Crystal record: Rb4Mg3MnF12 (R-3m)

The starting structure is that of Cs4CaMg3F12 (R-3m), with Ca replaced by Mn, and Cs replaced by Rb.

VASP relaxed the atoms and the lattice in PBE+U, with PBE PAW potentials (F, Mg, Mn_pv, Rb_sv), a 520 eV cutoff, Gaussian smearing of 0.05 eV, U = 3.9 eV on Mn d and 4×4×4 k-points along the computed cell's own vectors. r2SCAN was run once at that geometry, with no U, from the same starting spins. The spins are collinear and spin–orbit coupling is left out, so no moment has an orbital part. An atom's moment is the part within a sphere round it, so the atoms' moments needn't add up to the cell's. In a test, such moments on V to Ni lay typically 0.2 to 0.4 μB from measured ordered moments.

Computing times, on virtual CPUs of a shared Intel Xeon server
Method | k-points | Work | Runs | Total CPU time
PBE+U (VASP) | 4×4×4 | 1 cell of 20 atoms, relaxed | 2 | 34 min
r2SCAN (VASP) | 4×4×4 | 1 cell of 20 atoms, fixed geometry | 1 | 50 min
A total includes any relaxation, mostly from another method's geometry, and further runs for band edges, spin states, other properties or references, whose cells and meshes can differ.

The PBE+U formation energy is against the pure elements, each relaxed by the same method but with no U on Mn. It includes the fitted corrections of Wang et al. (2021) that the Materials Project uses: −0.462 eV for each F and −1.668 eV for each Mn. In a test on known compounds, such values lay typically 0.05 eV per atom from measured enthalpies, and over 0.18 in one case of ten. It doesn't show whether the crystal is stable against other compounds.

The crystal is trigonal (R-3m). Its 20-atom cell in fractional coordinates:
a, b, c = 6.053, 6.053, 10.491 Å; α, β, γ = 106.77°, 106.77°, 60°
F 0.2117 0.2117 0.1224
F 0.6991 0.2117 0.1224
F 0.2117 0.6991 0.1224
F 0.3009 0.7883 0.8776
F 0.7883 0.7883 0.8776
F 0.7883 0.3009 0.8776
F 0.1673 0.6005 0.3683
F 0.6005 0.1673 0.3683
F 0.6005 0.6005 0.3683
F 0.3995 0.3995 0.6317
F 0.3995 0.8327 0.6317
F 0.8327 0.3995 0.6317
Mg 0.5 0.5 0.5
Mg 0.4082 0.4082 0.2246
Mg 0.5918 0.5918 0.7754
Mn 0 0 0
Rb 0.1302 0.1302 0.3905
Rb 0.8698 0.8698 0.6095
Rb 0.7164 0.7164 0.1491
Rb 0.2836 0.2836 0.8509

Spin moments in μB, in the same order of atoms:
PBE+U: 0.02 0.02 0.02 0.02 0.02 0.02 0.00 0.00 0.00 0.00 0.00 0.00 0.00 0.00 0.00 4.68 0.00 0.00 0.00 0.00
r2SCAN: 0.03 0.03 0.03 0.03 0.03 0.03 0.00 0.00 0.00 0.00 0.00 0.00 0.00 0.00 0.00 4.63 0.00 0.00 0.00 0.00

Net spin moment of the 20-atom cell: PBE+U gives 5.00 μB, r2SCAN gives 5.00 μB
Formation energy: PBE+U gives −3.399 eV/atom
Volume: PBE+U gives 15.69 Å³ per atom

In PBE+U the state given has parallel spins, and a gap at the computed k-points. Its spins started with sizes of 5 μB on Mn. The crystal was relaxed from a start with parallel spins. No other order was tried, so the true one is left open. The relaxation kept the symmetry of the atoms and their starting spins. Any distortions of under 0.02 Å were then averaged out.